Relaxed structures: ThMnSe3

In ThMnSe3, every Mn atom was replaced by Cr, Fe, Zn or Cd. Each began in the structure of ThMnSe3, and the atoms and the lattice relaxed within its symmetry.

ThZnSe3 (Cmcm), held on the lattice of ThMnSe3, relaxed in PBEsol:
{"group": "Cmcm", "cell": {"a": 3.989, "b": 12.299, "c": 9.261}, "sites": [["Se", "4c", 0, 0.079, 0.75], ["Se", "8f", 0, 0.3563, 0.5526], ["Th", "4c", 0, 0.2443, 0.25], ["Zn", "4a", 0, 0, 0]]}
